Relaxed structures from a DFT study of Ge on Se's site in InSe (R3m)

They can include metastable forms and reference structures, such as a clean host or a free molecule. Learned potentials proposed many of the starting structures, and made any amorphous part.

A periodic cell (GeIn24Se23, charge -1, net moment 1 μB), relaxed in HSE06:
48
Lattice="-8.0384 2.3205 -8.4174 -2.0096 -8.1217 -8.4174 -10.048 1.1602 8.4174" pbc="T T T"
In -10.057 -5.812 -14.13
Se -10.017 -3.512 -12.865
Se -6.065 -5.789 -9.664
Se -8.055 -2.351 -9.671
Se -12.044 -2.345 -9.702
Se -10.045 -5.794 -9.557
In -16.076 -4.642 -8.511
In -10.06 -1.158 -8.44
In -12.085 -4.626 -8.313
In -8.03 -4.627 -8.277
In -3.986 -4.655 -5.697
In -16.081 -4.64 -5.731
In -10.05 -1.163 -5.653
In -14.057 -1.15 -5.728
In -6.015 -1.135 -5.704
In -11.998 -4.671 -5.5
In -8.094 -4.653 -5.458
Se -16.061 -2.327 -4.477
Se -6.029 1.187 -4.458
Se -14.159 -5.815 -4.415
Se -5.928 -5.8 -4.394
Se -4.026 -2.332 -4.448
Se -12.087 -2.248 -4.407
Se -7.989 -2.215 -4.393
Se -14.01 1.098 -4.396
Se -10.031 1.173 -4.43
Ge -10.053 -5.812 -4.222
Se -12.059 -4.654 -1.354
Se -8.035 -4.645 -1.362
Se -14.061 -1.161 -1.305
Se -2.03 -1.164 -1.305
Se -10.021 -1.145 -1.269
Se -6.052 -1.132 -1.273
Se -16.083 2.317 -1.348
Se -12.03 2.323 -1.287
In -14.063 -3.487 -0.061
In -10.047 -3.496 -0.091
In -6.025 -3.479 -0.085
In -16.082 -0.005 -0.064
In -12.054 -0.001 -0.038
In -4.029 0 -0.017
In -8.039 -0.012 0.115
In -10.045 -3.516 2.687
In -12.051 0.001 2.748
In -4.027 0.015 2.769
In -8.043 0.054 2.935
Se -10.106 -1.261 3.994
In -10.053 1.152 8.337

A periodic cell (GeIn24Se23, charge -2), relaxed in HSE06:
48
Lattice="-8.0384 2.3205 -8.4174 -2.0096 -8.1217 -8.4174 -10.048 1.1602 8.4174" pbc="T T T"
In -10.048 -5.8 -14.132
Se -10.013 -3.492 -12.881
Se -6.058 -5.786 -9.679
Se -12.039 -2.343 -9.703
Se -8.055 -2.349 -9.71
Se -10.045 -5.801 -9.596
In -16.068 -4.65 -8.52
In -6.055 -1.197 -8.453
In -10.045 -1.171 -8.449
In -12.078 -4.644 -8.306
In -8.038 -4.623 -8.278
In -16.06 -4.647 -5.741
In -4.023 -4.647 -5.676
In -10.041 -1.171 -5.66
In -6.037 -1.189 -5.679
In -14.042 -1.121 -5.724
In -11.847 -4.756 -5.495
In -8.262 -4.745 -5.463
Se -14.122 -5.809 -4.451
Se -16.057 -2.323 -4.499
Se -12.079 -2.276 -4.451
Se -10.029 1.177 -4.45
Se -6.021 1.173 -4.482
Se -5.981 -5.795 -4.415
Se -8.017 -2.257 -4.391
Se -4.004 -2.322 -4.435
Se -14.025 1.129 -4.407
Ge -10.06 -5.812 -3.892
Se -12.084 -4.638 -1.328
Se -8.017 -4.64 -1.347
Se -14.082 -1.169 -1.302
Se -2.028 -1.164 -1.299
Se -10.029 -1.141 -1.297
Se -6.034 -1.142 -1.305
Se -16.089 2.282 -1.312
Se -12.035 2.317 -1.314
In -10.046 -3.481 -0.104
In -6.011 -3.47 -0.077
In -12.058 -0.002 -0.061
In -14.083 -3.484 -0.034
In -4.039 0.006 -0.029
In -8.027 -0.02 0.116
In -10.036 -3.48 2.676
In -12.043 0.007 2.725
In -4.037 0.02 2.761
In -8.02 0.24 2.929
Se -10.074 -1.216 3.952
In -10.054 1.158 8.338

A periodic cell (GeIn24Se23), relaxed in DD-RSH-CAM:
48
Lattice="-8.0384 2.3205 -8.4174 -2.0096 -8.1217 -8.4174 -10.048 1.1602 8.4174" pbc="T T T"
In -10.062 -5.818 -14.099
Se -10.026 -3.518 -12.829
Se -6.069 -5.784 -9.666
Se -8.047 -2.351 -9.655
Se -12.041 -2.341 -9.717
Se -10.049 -5.792 -9.553
In -16.083 -4.637 -8.506
In -10.063 -1.154 -8.439
In -12.092 -4.614 -8.347
In -8.031 -4.634 -8.298
In -3.96 -4.651 -5.694
In -16.107 -4.63 -5.703
In -14.058 -1.172 -5.717
In -5.992 -1.093 -5.71
In -10.06 -1.165 -5.632
In -12.142 -4.597 -5.503
In -7.943 -4.585 -5.444
Ge -10.051 -5.814 -4.584
Se -14.187 -5.818 -4.371
Se -5.886 -5.815 -4.359
Se -16.055 -2.324 -4.441
Se -4.035 -2.331 -4.437
Se -7.966 -2.187 -4.382
Se -14 1.072 -4.363
Se -10.036 1.162 -4.396
Se -6.034 1.192 -4.413
Se -12.092 -2.238 -4.348
Se -12.037 -4.671 -1.377
Se -8.057 -4.65 -1.374
Se -16.087 2.369 -1.389
Se -14.056 -1.153 -1.308
Se -2.032 -1.167 -1.313
Se -10.022 -1.147 -1.27
Se -6.055 -1.128 -1.268
Se -12.032 2.326 -1.282
In -14.045 -3.49 -0.084
In -10.054 -3.5 -0.084
In -6.032 -3.488 -0.101
In -16.072 0.043 -0.097
In -12.052 0.001 -0.031
In -4.021 0.001 -0.02
In -8.046 -0.015 0.085
In -10.051 -3.548 2.714
In -12.05 -0.003 2.777
In -4.021 0.001 2.785
In -8.051 -0.112 2.939
Se -10.123 -1.294 4.044
In -10.061 1.152 8.344

A periodic cell (GeIn24Se23, charge -1, net moment 1 μB), relaxed in DD-RSH-CAM:
48
Lattice="-8.0384 2.3205 -8.4174 -2.0096 -8.1217 -8.4174 -10.048 1.1602 8.4174" pbc="T T T"
In -10.056 -5.812 -14.12
Se -10.018 -3.512 -12.854
Se -6.066 -5.79 -9.676
Se -12.043 -2.344 -9.714
Se -8.055 -2.35 -9.684
Se -10.045 -5.794 -9.566
In -16.076 -4.643 -8.52
In -10.059 -1.158 -8.449
In -12.087 -4.625 -8.325
In -8.03 -4.625 -8.288
In -3.985 -4.653 -5.689
In -16.082 -4.639 -5.722
In -14.058 -1.151 -5.72
In -6.014 -1.135 -5.695
In -10.05 -1.163 -5.643
In -12.003 -4.669 -5.492
In -8.09 -4.653 -5.448
Se -16.06 -2.327 -4.466
Se -14.161 -5.815 -4.405
Se -5.925 -5.801 -4.382
Se -4.026 -2.332 -4.436
Se -12.088 -2.248 -4.396
Se -7.989 -2.214 -4.383
Se -14.009 1.096 -4.385
Se -10.032 1.173 -4.419
Se -6.028 1.187 -4.447
Ge -10.057 -5.81 -4.197
Se -12.055 -4.655 -1.371
Se -8.036 -4.645 -1.371
Se -16.084 2.318 -1.358
Se -14.062 -1.161 -1.314
Se -2.03 -1.164 -1.315
Se -10.021 -1.145 -1.281
Se -6.051 -1.132 -1.285
Se -12.031 2.323 -1.299
In -14.061 -3.489 -0.072
In -10.048 -3.495 -0.1
In -6.024 -3.479 -0.094
In -16.084 -0.005 -0.073
In -12.054 -0.001 -0.047
In -4.029 -0.001 -0.026
In -8.039 -0.014 0.104
In -10.045 -3.518 2.696
In -12.051 0.001 2.757
In -4.027 0.015 2.778
In -8.041 0.051 2.945
Se -10.106 -1.262 4.004
In -10.054 1.153 8.328

A periodic cell (GeIn24Se23, charge -2), relaxed in DD-RSH-CAM:
48
Lattice="-8.0384 2.3205 -8.4174 -2.0096 -8.1217 -8.4174 -10.048 1.1602 8.4174" pbc="T T T"
In -10.048 -5.8 -14.122
Se -10.013 -3.492 -12.871
Se -6.059 -5.786 -9.691
Se -12.038 -2.342 -9.715
Se -8.055 -2.348 -9.722
Se -10.045 -5.801 -9.605
In -16.067 -4.651 -8.528
In -10.045 -1.171 -8.458
In -6.056 -1.199 -8.461
In -12.08 -4.643 -8.318
In -8.037 -4.622 -8.289
In -16.061 -4.647 -5.732
In -4.023 -4.646 -5.667
In -10.041 -1.171 -5.651
In -6.035 -1.19 -5.67
In -14.044 -1.121 -5.715
In -11.851 -4.754 -5.488
In -8.258 -4.743 -5.456
Se -16.057 -2.324 -4.489
Se -6.021 1.172 -4.472
Se -14.122 -5.809 -4.441
Se -5.98 -5.795 -4.405
Se -12.08 -2.275 -4.441
Se -8.016 -2.257 -4.381
Se -4.003 -2.322 -4.423
Se -14.024 1.128 -4.396
Se -10.029 1.177 -4.441
Ge -10.06 -5.814 -3.876
Se -8.016 -4.639 -1.354
Se -12.086 -4.636 -1.336
Se -14.082 -1.169 -1.312
Se -2.028 -1.164 -1.309
Se -10.03 -1.141 -1.308
Se -6.034 -1.142 -1.316
Se -16.089 2.281 -1.32
Se -12.035 2.317 -1.325
In -10.046 -3.48 -0.113
In -6.009 -3.47 -0.085
In -12.059 -0.002 -0.07
In -14.085 -3.483 -0.042
In -4.04 0.006 -0.038
In -8.027 -0.022 0.104
In -10.035 -3.481 2.685
In -12.043 0.007 2.734
In -4.037 0.02 2.77
In -8.018 0.234 2.935
Se -10.073 -1.217 3.961
In -10.055 1.158 8.329
